Relaxed structures: WNi3

Films of WNi3 with (100) faces were cut to different thicknesses. Each has the bulk's composition, and bare surfaces. The in-plane lattice was held at the bulk's, and all atoms relaxed.

The (100) surface of WNi3 (I4/mmm), 3.5 Å film, relaxed in r2SCAN:
8
Lattice="7.3601 0 0 0 3.5488 0 0 0 14.7714" pbc="T T F"
Ni 0 1.774 6.401
Ni 1.956 0 6.551
Ni 5.404 0 6.551
W 3.68 1.774 6.778
W 0 0 7.994
Ni 1.724 1.774 8.221
Ni 5.636 1.774 8.221
Ni 3.68 0 8.37

The (100) surface of WNi3 (I4/mmm), 3.5 Å film, relaxed in PBEsol:
8
Lattice="7.3305 0 0 0 3.5428 0 0 0 14.7714" pbc="T T F"
Ni 0 1.771 6.435
Ni 1.933 0 6.549
Ni 5.397 0 6.549
W 3.665 1.771 6.751
W 0 0 8.021
Ni 1.732 1.771 8.223
Ni 5.599 1.771 8.223
Ni 3.665 0 8.336

The (100) surface of WNi3 (I4/mmm), 5.3 Å film, relaxed in r2SCAN:
12
Lattice="7.3601 0 0 0 3.5488 0 0 0 16.5427" pbc="T T F"
W 3.68 1.774 6.503
Ni 1.937 0 6.578
Ni 5.423 0 6.578
Ni 0 1.774 6.564
W 0 0 8.271
Ni 3.68 0 8.271
Ni 1.926 1.774 8.271
Ni 5.434 1.774 8.271
Ni 1.937 0 9.965
Ni 5.423 0 9.965
Ni 0 1.774 9.979
W 3.68 1.774 10.04

The (100) surface of WNi3 (I4/mmm), 5.3 Å film, relaxed in PBEsol:
12
Lattice="7.3305 0 0 0 3.5428 0 0 0 16.5427" pbc="T T F"
W 3.665 1.771 6.509
Ni 1.922 0 6.578
Ni 5.409 0 6.578
Ni 0 1.771 6.565
W 0 0 8.271
Ni 3.665 0 8.271
Ni 1.913 1.771 8.271
Ni 5.417 1.771 8.271
Ni 1.922 0 9.965
Ni 5.409 0 9.965
Ni 0 1.771 9.978
W 3.665 1.771 10.034

The (100) surface of WNi3 (I4/mmm), 7.1 Å film, relaxed in r2SCAN:
16
Lattice="7.3601 0 0 0 3.5488 0 0 0 18.3141" pbc="T T F"
Ni 0 1.774 6.482
Ni 1.966 0 6.582
Ni 5.395 0 6.582
W 3.68 1.774 6.59
W 0 0 8.102
Ni 3.68 0 8.336
Ni 1.886 1.774 8.285
Ni 5.475 1.774 8.285
Ni 1.795 0 10.03
Ni 5.566 0 10.03
Ni 0 1.774 9.978
W 3.68 1.774 10.213
W 0 0 11.724
Ni 1.714 1.774 11.733
Ni 5.646 1.774 11.733
Ni 3.68 0 11.832

The (100) surface of WNi3 (I4/mmm), 7.1 Å film, relaxed in PBEsol:
16
Lattice="7.3305 0 0 0 3.5428 0 0 0 18.3141" pbc="T T F"
Ni 0 1.771 6.489
Ni 1.95 0 6.585
Ni 5.381 0 6.585
W 3.665 1.771 6.591
W 0 0 8.113
Ni 3.665 0 8.329
Ni 1.876 1.771 8.286
Ni 5.455 1.771 8.286
Ni 1.79 0 10.028
Ni 5.541 0 10.028
Ni 0 1.771 9.985
W 3.665 1.771 10.201
W 0 0 11.723
Ni 1.715 1.771 11.729
Ni 5.615 1.771 11.729
Ni 3.665 0 11.825

The (100) surface of WNi3 (I4/mmm), 8.9 Å film, relaxed in r2SCAN:
20
Lattice="7.3601 0 0 0 3.5488 0 0 0 20.0855" pbc="T T F"
Ni 0 1.774 6.52
Ni 1.948 0 6.578
Ni 5.412 0 6.578
W 3.68 1.774 6.558
W 0 0 8.164
Ni 3.68 0 8.303
Ni 1.867 1.774 8.284
Ni 5.494 1.774 8.284
Ni 1.827 0 10.043
Ni 5.533 0 10.043
Ni 0 1.774 10.043
W 3.68 1.774 10.043
Ni 3.68 0 11.783
Ni 1.867 1.774 11.801
Ni 5.494 1.774 11.801
W 0 0 11.922
Ni 1.948 0 13.507
Ni 5.412 0 13.507
W 3.68 1.774 13.528
Ni 0 1.774 13.565

The (100) surface of WNi3 (I4/mmm), 8.9 Å film, relaxed in PBEsol:
20
Lattice="7.3305 0 0 0 3.5428 0 0 0 20.0855" pbc="T T F"
Ni 0 1.771 6.526
Ni 1.932 0 6.583
Ni 5.398 0 6.583
W 3.665 1.771 6.563
W 0 0 8.174
Ni 3.665 0 8.301
Ni 1.858 1.771 8.286
Ni 5.473 1.771 8.286
Ni 1.821 0 10.043
Ni 5.509 0 10.043
Ni 0 1.771 10.043
W 3.665 1.771 10.043
Ni 3.665 0 11.785
Ni 1.858 1.771 11.799
Ni 5.473 1.771 11.799
W 0 0 11.911
Ni 1.932 0 13.502
Ni 5.398 0 13.502
W 3.665 1.771 13.522
Ni 0 1.771 13.56
